Monoclinic ZrPt3Si3Ge from first principles

The starting structure is that of PtSi (Pnma), with 1/4 of the Si replaced by Ge and 1/4 of the Pt replaced by Zr in one ordered arrangement.

We optimised the atoms and lattice with plane-wave PBEsol in VASP, keeping the symmetry. For comparison we relaxed it with the machine-learned potential PET-OMAD-S.

Computing times, on virtual CPUs of a shared server
Method | k-points | One run
PBEsol (VASP) | 7×10×6 | 3.1 min on 2 CPUs
LAK (VASP) | 7×10×6 | 3.8 min on 4 CPUs
PET-OMAD-S | n/a | under 1 s on 1 CPU
One run is the wall time to compute the 8-atom cell from scratch, at fixed geometry with those k-points, plus any analysis of its bands, orbitals and charges, which differs between methods.

The density of states is a broadened average over interpolated bands, and can be 20% or more from the value at the Fermi level itself.

The crystal is monoclinic (Pm). Its primitive cell in fractional coordinates:
a, b, c = 5.657, 3.826, 5.938 Å; α, β, γ = 90°, 100.86°, 90°
Si 0.6518 0 0.0946
Si 0.1397 0 0.4298
Si 0.82 0.5 0.6009
Ge 0.3681 0.5 0.8227
Zr 0.0745 0 0.9028
Pt 0.5468 0 0.6547
Pt 0.4552 0.5 0.2667
Pt 0.9438 0.5 0.2278

At 0 K, PET-OMAD-S finds it unstable, with imaginary vibration in a supercell of 64 atoms (down to 48i cm⁻¹).

Method | Formation energy (eV/atom) | Volume per atom (Å³) | Bulk modulus (GPa) | Density of states at E_F (states/eV per atom)
PBEsol | −0.611 | 15.78 | n/a | 0.45
PET-OMAD-S | −0.627 | 15.73 | 150 | n/a

It has no band gap in PBEsol, and the states at the Fermi level are mainly Pt d and Zr d.